Orthorhombic VHf2NbC4 from first principles

The starting structure is that of HfC (Fm-3m), with 1/4 of the Hf replaced by V and 1/4 of the Hf replaced by Nb in one ordered arrangement.

r2SCAN: meta-GGA DFT (our DFT code), gave the structure
HSE06: hybrid DFT (our DFT code), at the r2SCAN geometry
PBEsol: plane-wave DFT (our DFT code), relaxed for itself
MACE-MPA-0: machine-learned potential, relaxed for itself

Computing times, on virtual CPUs of a shared AMD EPYC server
Method | k-points | One run
r2SCAN (our DFT code) | 11×8×6 | 77 s on 1 CPU
r2SCAN (VASP) | 11×8×6 | not given
PBEsol (our DFT code) | 11×8×6 | 51 s on 1 CPU
rSCAN (VASP) | 11×8×6 | not given
mBEEF (VASP) | 11×8×6 | not given
HSE06 (our DFT code) | 9×7×5 | 46 s on 4 CPUs
HSE12s (our DFT code) | 9×7×5 | 52 s on 4 CPUs
MACE-MPA-0 | n/a | under 1 s on 1 CPU
PBEsol+DMFT (w2dynamics) | 12×8×6 | not given
One run is the wall time to compute the 8-atom cell from scratch, at fixed geometry with those k-points, plus any analysis of its bands, orbitals and charges, which differs between methods. DMFT's k-points and times are for primitive cells, which can have fewer atoms, and one run covers its bands and all the iterations of its loop.

The formation energy's elemental references include diamond-cubic C. HSE06 tends to make a metal's bands too wide and its moments too large, so a GGA is often nearer to measurement. The density of states is a broadened average over interpolated bands, and can be 20% or more from the value at the Fermi level itself.

The crystal is orthorhombic, Pmmm (No. 47), with a = 3.187 Å, b = 4.471 Å, c = 6.360 Å. Its sites are C 1e (0, 1/2, 0), 2s (1/2, 0, 0.257), 1g (0, 1/2, 1/2); V 1c (0, 0, 1/2); Nb 1a (0, 0, 0); Hf 2t (1/2, 1/2, 0.254).

Property | r2SCAN | HSE06 | PBEsol | MACE-MPA-0
Formation energy (eV/atom) | −0.794 | n/a | −0.698 | −0.686
Volume per atom (Å³) | 11.33 | n/a | 11.08 | 11.46
Bulk modulus (GPa) | n/a | n/a | 275 | 272
Density of states at E_F (states/eV per atom) | 0.37 | 0.28 | 0.39 | n/a
Shear modulus (GPa) | n/a | n/a | 203 | 182
Debye temperature from elasticity (K) | n/a | n/a | 655 | 626

It has no band gap in r2SCAN. It has none in HSE06 or HSE12s either. Dynamical mean-field theory (PBEsol+DMFT in w2dynamics; U = 3 eV and J = 0.48 eV on Nb d; U = 4.9 eV and J = 0.64 eV on V d) describes the paramagnet at 600 K. Such results depend on U and J. The paramagnet is a Fermi liquid. It has a mass enhancement of 1.2 and no large unscreened d moment.

At 0 K, MACE-MPA-0 finds no imaginary vibration in a supercell of 32 atoms.